Relaxed structures: Ti3GeO8

Biaxial strain was applied to Ti3GeO8 in the (100) plane. Positive strain is tensile. Indices refer to the conventional cell of the ordered crystal (Cm). The atoms and the rest of the lattice relaxed, so that the only stress is the imposed one.

Ti3GeO8 (Cm), relaxed in PBEsol (VASP):
{"group": "Cm", "cell": {"a": 10.334, "b": 3.743, "c": 7.467, "beta": 111.32}, "sites": [["Ge", "2a", 0.2458, 0, 0.3742], ["O", "2a", 0.0477, 0, 0.7725], ["O", "2a", 0.049, 0, 0.2753], ["O", "2a", 0.2066, 0, 0.6021], ["O", "2a", 0.2095, 0, 0.1069], ["O", "2a", 0.2891, 0.5, 0.3946], ["O", "2a", 0.2972, 0.5, 0.9008], ["O", "2a", 0.4432, 0, 0.4734], ["O", "2a", 0.4593, 0, 0.9757], ["Ti", "2a", 0.0021, 0, 0.9979], ["Ti", "2a", 0.254, 0, 0.8772], ["Ti", "2a", 0.4966, 0.5, 0.4994]]}

Ti3GeO8 (Cm), -3% biaxial strain in the (100) plane, relaxed in PBEsol (VASP):
{"group": "Cm", "cell": {"a": 10.724, "b": 3.632, "c": 7.245, "beta": 110.48}, "sites": [["Ge", "2a", 0.2457, 0, 0.3758], ["O", "2a", 0.0522, 0, 0.2766], ["O", "2a", 0.054, 0, 0.7735], ["O", "2a", 0.2026, 0, 0.601], ["O", "2a", 0.2036, 0, 0.1056], ["O", "2a", 0.2926, 0.5, 0.3995], ["O", "2a", 0.3037, 0.5, 0.9126], ["O", "2a", 0.4389, 0, 0.4687], ["O", "2a", 0.454, 0, 0.9639], ["Ti", "2a", 0.0028, 0, 0.9971], ["Ti", "2a", 0.2542, 0, 0.8785], ["Ti", "2a", 0.4958, 0.5, 0.4971]]}

Ti3GeO8 (Cm), -1.5% biaxial strain in the (100) plane, relaxed in PBEsol (VASP):
{"group": "Cm", "cell": {"a": 10.506, "b": 3.688, "c": 7.357, "beta": 110.71}, "sites": [["Ge", "2a", 0.2457, 0, 0.3745], ["O", "2a", 0.0506, 0, 0.7734], ["O", "2a", 0.0507, 0, 0.2764], ["O", "2a", 0.2045, 0, 0.6011], ["O", "2a", 0.207, 0, 0.106], ["O", "2a", 0.2907, 0.5, 0.3961], ["O", "2a", 0.3003, 0.5, 0.9033], ["O", "2a", 0.441, 0, 0.472], ["O", "2a", 0.4569, 0, 0.9733], ["Ti", "2a", 0.0025, 0, 0.9983], ["Ti", "2a", 0.254, 0, 0.877], ["Ti", "2a", 0.4962, 0.5, 0.4988]]}

Ti3GeO8 (Cm), +1.5% biaxial strain in the (100) plane, relaxed in PBEsol (VASP):
{"group": "Cm", "cell": {"a": 10.183, "b": 3.801, "c": 7.581, "beta": 111.98}, "sites": [["Ge", "2a", 0.2459, 0, 0.374], ["O", "2a", 0.0449, 0, 0.7715], ["O", "2a", 0.0473, 0, 0.274], ["O", "2a", 0.2086, 0, 0.6032], ["O", "2a", 0.2117, 0, 0.1077], ["O", "2a", 0.2876, 0.5, 0.3933], ["O", "2a", 0.2943, 0.5, 0.8993], ["O", "2a", 0.4455, 0, 0.4748], ["O", "2a", 0.4615, 0, 0.977], ["Ti", "2a", 0.0016, 0, 0.9973], ["Ti", "2a", 0.2541, 0, 0.8778], ["Ti", "2a", 0.4971, 0.5, 0.5001]]}

Ti3GeO8 (Cm), +3% biaxial strain in the (100) plane, relaxed in PBEsol (VASP):
{"group": "Cm", "cell": {"a": 10.055, "b": 3.857, "c": 7.693, "beta": 112.63}, "sites": [["Ge", "2a", 0.2461, 0, 0.374], ["O", "2a", 0.0422, 0, 0.7706], ["O", "2a", 0.0458, 0, 0.2728], ["O", "2a", 0.2101, 0, 0.6044], ["O", "2a", 0.2136, 0, 0.108], ["O", "2a", 0.2864, 0.5, 0.3922], ["O", "2a", 0.2919, 0.5, 0.8982], ["O", "2a", 0.4475, 0, 0.476], ["O", "2a", 0.4634, 0, 0.9779], ["Ti", "2a", 0.0013, 0, 0.9964], ["Ti", "2a", 0.2542, 0, 0.8787], ["Ti", "2a", 0.4976, 0.5, 0.5008]]}

Ti3GeO8 (Cm), +3% biaxial strain in the (100) plane, other dimensions held, relaxed in PBEsol (VASP):
{"group": "Cm", "cell": {"a": 10.378, "b": 3.857, "c": 7.693, "beta": 111.9}, "sites": [["Ge", "2a", 0.2459, 0, 0.3744], ["O", "2a", 0.0464, 0, 0.7724], ["O", "2a", 0.0503, 0, 0.2758], ["O", "2a", 0.2058, 0, 0.6031], ["O", "2a", 0.2084, 0, 0.1051], ["O", "2a", 0.2907, 0.5, 0.3949], ["O", "2a", 0.2969, 0.5, 0.9007], ["O", "2a", 0.443, 0, 0.4734], ["O", "2a", 0.4588, 0, 0.9757], ["Ti", "2a", 0.0019, 0, 0.996], ["Ti", "2a", 0.2546, 0, 0.8781], ["Ti", "2a", 0.4972, 0.5, 0.5003]]}
